Relaxed structures: Ba4AsP11

In Ba4AsP11, every Ba atom was replaced by Ca or Sr. Each began in the structure of Ba4AsP11, and the atoms and the lattice relaxed within its symmetry.

Ba4AsP11 (P1), relaxed in PBEsol+D3(BJ) (Quantum ESPRESSO):
16
Lattice="6.3475 -0.0318 -0.0052 -0.0378 7.5434 0.0208 -2.0577 0.0314 7.8135" pbc="T T T"
P 1.104 5.799 0.329
P 3.273 0.993 0.475
P 1.585 4.002 1.45
Ba 4.732 4.587 1.499
Ba 0.552 0.867 2.35
P 3.716 0.213 2.474
P 2.106 4.755 3.442
P 4.184 2.009 3.61
As 0.05 5.504 4.205
P 2.253 2.747 4.344
P 0.521 7.401 5.416
Ba 3.655 6.702 5.493
Ba -0.486 2.92 6.294
P 2.675 3.528 6.35
P 0.961 6.567 7.386
P 3.135 1.751 7.516

Ba4AsP11 (P1), relaxed in r2SCAN+D4+SOC (our DFT code):
16
Lattice="6.5219 -0.0278 -0.0053 -0.0327 7.8108 0.0203 -2.1143 0.0299 7.9603" pbc="T T T"
P 1.168 6.031 0.367
P 3.392 1.009 0.465
P 1.619 4.221 1.484
Ba 4.852 4.745 1.515
Ba 0.59 0.889 2.416
P 3.839 0.31 2.507
P 2.123 4.901 3.521
P 4.276 2.114 3.644
As 0.076 5.676 4.317
P 2.349 2.874 4.41
P 0.518 7.573 5.529
Ba 3.738 6.947 5.572
Ba -0.476 3.018 6.423
P 2.771 3.578 6.461
P 0.967 6.825 7.545
P 3.197 1.791 7.628

Ba4AsP11 (P1), relaxed in TM (VASP):
16
Lattice="6.4734 -0.0286 0.0125 -0.0337 7.7381 0.0207 -2.0771 0.0306 7.9116" pbc="T T T"
P 1.172 5.957 0.357
P 3.334 1.008 0.472
P 1.63 4.15 1.491
Ba 4.837 4.695 1.524
Ba 0.571 0.878 2.399
P 3.792 0.271 2.494
P 2.16 4.862 3.506
P 4.239 2.074 3.647
As 0.107 5.642 4.284
P 2.307 2.837 4.393
P 0.549 7.542 5.513
Ba 3.742 6.887 5.556
Ba -0.475 3.002 6.386
P 2.744 3.576 6.424
P 1.012 6.752 7.507
P 3.18 1.789 7.603

Ba4AsP11 (P1), relaxed in optB88-vdW (CP2K):
16
Lattice="6.6199 -0.0306 -0.039 -0.0365 7.8661 0.0241 -2.1869 0.0343 8.0966" pbc="T T T"
P 3.439 1.029 0.445
P 1.159 6.085 0.361
P 1.627 4.257 1.507
Ba 4.911 4.736 1.51
Ba 0.589 0.857 2.446
P 3.893 0.318 2.523
P 2.149 4.948 3.577
P 4.346 2.142 3.688
P 2.362 2.88 4.447
As 0.031 5.71 4.377
Ba 3.756 7.032 5.649
P 0.487 7.637 5.636
Ba -0.517 3.076 6.528
P 2.78 3.596 6.539
P 3.223 1.794 7.74
P 0.938 6.863 7.681

Ca4AsP11 (P1), relaxed in PBEsol (our DFT code):
16
Lattice="5.7345 -0.0309 -0.342 -0.0283 8.0161 0.002 -2.2584 0.0129 7.4603" pbc="T T T"
P 3.112 0.975 0.271
P 0.679 6.576 0.439
P 1.065 4.494 1.047
Ca 3.984 4.959 1.086
Ca 0.639 1 2.192
P 3.584 0.484 2.377
P 3.925 2.589 2.943
P 1.518 5.015 3.151
P 1.991 3.011 3.918
As -0.538 5.393 4.185
P -0.14 7.613 4.823
Ca 2.775 7.039 4.944
Ca -0.515 2.885 5.948
P 2.421 3.496 6.034
P 2.75 1.427 6.7
P 0.332 7.028 6.905

Ca4AsP11 (P1), relaxed in r2SCAN+D4+SOC (our DFT code):
16
Lattice="5.824 -0.0221 -0.3181 -0.0154 8.2117 -0.0016 -2.2634 0.0063 7.4504" pbc="T T T"
P 3.118 1.004 0.24
P 0.772 6.718 0.43
P 1.191 4.675 1.086
Ca 4.151 5.031 1.08
Ca 0.585 0.965 2.22
P 3.569 0.556 2.347
P 3.953 2.62 2.972
P 1.604 5.125 3.199
P 2.001 3.079 3.877
As -0.462 5.554 4.167
P -0.018 7.727 4.849
Ca 2.939 7.261 4.93
Ca -0.603 3.04 5.99
P 2.365 3.517 6.003
P 2.764 1.493 6.718
P 0.431 7.203 6.937

Sr4AsP11 (P1), relaxed in PBEsol (our DFT code):
16
Lattice="6.1755 -0.0376 -0.0697 -0.0447 7.5426 0.0188 -2.0742 0.0311 7.8193" pbc="T T T"
P 1.026 5.803 0.297
P 3.144 1.001 0.404
P 1.537 4.022 1.445
Sr 4.595 4.497 1.425
Sr 0.51 0.798 2.336
P 3.587 0.235 2.426
P 2.047 4.777 3.46
P 4.08 2.024 3.579
As -0.041 5.487 4.173
P 2.12 2.735 4.267
P 0.452 7.376 5.406
Sr 3.501 6.773 5.456
Sr -0.541 2.972 6.285
P 2.53 3.502 6.299
P 0.891 6.546 7.397
P 3.016 1.74 7.493

Sr4AsP11 (P1), relaxed in r2SCAN (our DFT code):
16
Lattice="6.2509 -0.0316 -0.1224 -0.036 7.8894 0.0204 -2.1659 0.0313 7.8106" pbc="T T T"
P 1.033 6.188 0.349
P 3.233 1.011 0.373
P 1.506 4.325 1.364
Sr 4.625 4.699 1.352
P 3.66 0.371 2.441
Sr 0.527 0.816 2.371
P 1.977 4.959 3.428
P 4.113 2.233 3.471
P 2.164 2.915 4.228
As -0.095 5.642 4.22
P 0.376 7.599 5.332
Sr 3.482 7.083 5.376
Sr -0.569 3.079 6.288
P 2.557 3.562 6.304
P 3.003 1.733 7.396
P 0.8 6.898 7.376

Sr4AsP11 (P1), relaxed in PBEsol+D3(BJ) (Quantum ESPRESSO) (doubtful: it relaxed to a cell whose proportions differ from the given one's by over 8%):
16
Lattice="6.0521 -0.0408 -0.042 -0.0495 7.2768 0.0154 -1.9957 0.0284 7.7994" pbc="T T T"
P 0.996 5.549 0.288
P 3.054 0.993 0.417
P 1.522 3.814 1.488
Sr 4.515 4.368 1.484
Sr 0.488 0.794 2.284
P 3.5 0.15 2.398
P 2.058 4.63 3.465
P 4.014 1.889 3.61
As -0.03 5.336 4.145
P 2.061 2.602 4.276
P 0.49 7.181 5.431
Sr 3.478 6.507 5.51
Sr -0.515 2.862 6.237
P 2.494 3.438 6.267
P 0.931 6.284 7.381
P 2.998 1.719 7.503

Sr4AsP11 (P1), relaxed in r2SCAN+D4+SOC (our DFT code):
16
Lattice="6.2199 -0.0317 -0.098 -0.0364 7.7714 0.019 -2.1244 0.0297 7.8055" pbc="T T T"
P 1.021 6.072 0.345
P 3.217 1.004 0.392
P 1.504 4.226 1.383
Sr 4.603 4.649 1.382
P 3.651 0.33 2.444
Sr 0.536 0.825 2.36
P 1.984 4.892 3.43
P 4.114 2.176 3.495
P 2.17 2.861 4.247
As -0.085 5.575 4.214
P 0.395 7.516 5.346
Sr 3.482 6.96 5.402
Sr -0.537 3.021 6.278
P 2.57 3.54 6.307
P 3.024 1.725 7.416
P 0.824 6.784 7.372

Sr4AsP11 (P1), relaxed in TM (VASP):
16
Lattice="6.198 -0.0324 -0.0388 -0.0381 7.5671 0.0165 -2.043 0.0273 7.8207" pbc="T T T"
P 1.049 5.835 0.32
P 3.157 1.002 0.42
P 1.549 4.042 1.459
Sr 4.622 4.528 1.457
Sr 0.526 0.808 2.345
P 3.616 0.245 2.437
P 2.076 4.783 3.468
P 4.103 2.042 3.583
As -0.004 5.494 4.198
P 2.15 2.753 4.286
P 0.482 7.391 5.424
Sr 3.546 6.784 5.475
Sr -0.506 2.97 6.291
P 2.577 3.509 6.314
P 0.94 6.574 7.411
P 3.053 1.736 7.5

Sr4AsP11 (P1), relaxed in optB88-vdW (CP2K):
16
Lattice="6.1938 -0.0309 -0.2102 -0.0338 8.1508 0.0168 -2.255 0.0279 7.7976" pbc="T T T"
P 3.284 1.02 0.334
P 0.912 6.572 0.453
P 1.353 4.555 1.246
Sr 4.48 4.974 1.272
Sr 0.58 0.949 2.344
P 3.728 0.476 2.461
P 4.141 2.496 3.263
P 1.823 5.104 3.371
P 2.169 3.044 4.16
As -0.283 5.644 4.331
P 0.172 7.777 5.229
Sr 3.282 7.197 5.307
Sr -0.564 3.023 6.242
P 2.57 3.592 6.3
P 2.981 1.607 7.191
P 0.611 7.153 7.329

Sr4AsP11 (P1), held on the lattice of Ba4AsP11, relaxed in HSE06 (our DFT code):
16
Lattice="6.5407 -0.0291 -0.0155 -0.0341 7.8729 0.0222 -2.133 0.0324 7.9419" pbc="T T T"
P 3.39 1.021 0.411
P 1.152 6.158 0.396
Sr 4.885 4.606 1.399
P 1.647 4.338 1.489
P 3.845 0.401 2.487
Sr 0.58 0.722 2.511
P 4.31 2.223 3.599
P 2.128 4.956 3.56
P 2.344 2.895 4.34
As 0.036 5.63 4.332
Sr 3.742 7.19 5.453
P 0.516 7.553 5.519
P 2.747 3.528 6.426
Sr -0.51 3.186 6.518
P 3.21 1.732 7.579
P 0.968 6.871 7.57

Sr4AsP11 (P1), held on the lattice of Ba4AsP11, relaxed in PBEsol (our DFT code):
16
Lattice="6.4406 -0.0304 -0.0082 -0.0358 7.7122 0.0212 -2.0916 0.0315 7.8898" pbc="T T T"
P 1.111 5.968 0.346
P 3.313 1.017 0.429
Sr 4.808 4.552 1.438
P 1.631 4.174 1.483
Sr 0.57 0.759 2.436
P 3.776 0.313 2.482
P 2.133 4.875 3.529
P 4.269 2.114 3.628
P 2.29 2.811 4.328
As 0.027 5.576 4.256
Sr 3.691 6.999 5.48
P 0.523 7.479 5.484
Sr -0.498 3.089 6.423
P 2.697 3.523 6.392
P 0.978 6.707 7.507
P 3.187 1.75 7.581

Sr4AsP11 (P1), held on the lattice of Ba4AsP11, relaxed in r2SCAN (our DFT code):
16
Lattice="6.5569 -0.0282 -0.0102 -0.0331 7.8729 0.021 -2.1316 0.0308 7.9862" pbc="T T T"
P 3.405 1.025 0.423
P 1.149 6.136 0.391
Sr 4.889 4.624 1.424
P 1.644 4.322 1.499
P 3.864 0.387 2.502
Sr 0.593 0.739 2.514
P 4.332 2.201 3.629
P 2.13 4.956 3.575
P 2.36 2.892 4.376
As 0.03 5.65 4.35
Sr 3.748 7.173 5.5
P 0.513 7.565 5.552
Sr -0.494 3.172 6.539
P 2.771 3.541 6.466
P 3.233 1.751 7.632
P 0.971 6.869 7.606
